Triclinic K4AsP3H4 from first principles

This crystal was modelled from CsPH (P1) by replacing Cs by K, then replacing 25% of the P by As in an ordered pattern.

Structure relaxed by PBEsol in the program GPAW. Also run on that structure: the hybrid HSE06 (VASP). Relaxed separately: the machine-learned potential PET-MAD-S 1.6.

Computing times, on virtual CPUs of a shared Intel Xeon server
Method | k-points | One run
PBEsol (GPAW) | 5×4×3 | 3.1 min on 2 CPUs
r2SCAN (VASP) | 5×4×3 | not given
r2SCAN50 (VASP) | 3×2×2 | not given
HSE06 (VASP) | 3×2×2 | not given
PET-MAD-S 1.6 | n/a | under 1 s on 1 CPU
One run is the wall time to compute the 12-atom cell from scratch, at fixed geometry with those k-points, plus any analysis of its bands, orbitals and charges, which differs between methods.

The formation energy's elemental references include orthorhombic P.

The crystal is triclinic (P1). Its primitive cell in extended XYZ format, in Å:
12
Lattice="-2.5104 5.4316 0.9461 3.2312 0.0633 5.4969 4.1154 5.3821 -4.6268" pbc="T T T"
H 2.46 9.542 -1.633
H 3.354 4.229 3.06
H 3.465 2.807 0.458
H 5.91 8.2 1.292
As 4.72 4.93 -1.265
P 3.051 4.918 4.31
P 2.346 8.665 1.251
P -0.057 3.237 0.287
K 7.273 5.431 0.834
K 2.283 5.418 0.935
K -0.218 8.156 -1.089
K 0.596 2.863 3.481

Property | Method and value
Band gap (eV) | PBEsol gives 1.68, HSE06 gives 2.63
Formation energy (eV/atom) | PBEsol gives −0.289, PET-MAD-S 1.6 gives −0.385
Volume per atom (Å³) | PBEsol gives 24.61, PET-MAD-S 1.6 gives 26.17
Bulk modulus (GPa) | PET-MAD-S 1.6 gives 12

In PBEsol the gap is indirect; the valence edge is mainly As p and P p. r2SCAN50 typically makes a semiconductor's gap 2.2 eV too wide. The hybrid r2SCAN50 in the program VASP disagrees on the band gap, giving 4.82 eV.

At 0 K, PET-MAD-S 1.6 finds no imaginary vibration in a supercell of 48 atoms. Its PBEsol energy of mixing from KPH and KAsH in the P1 structure is +4 meV/atom.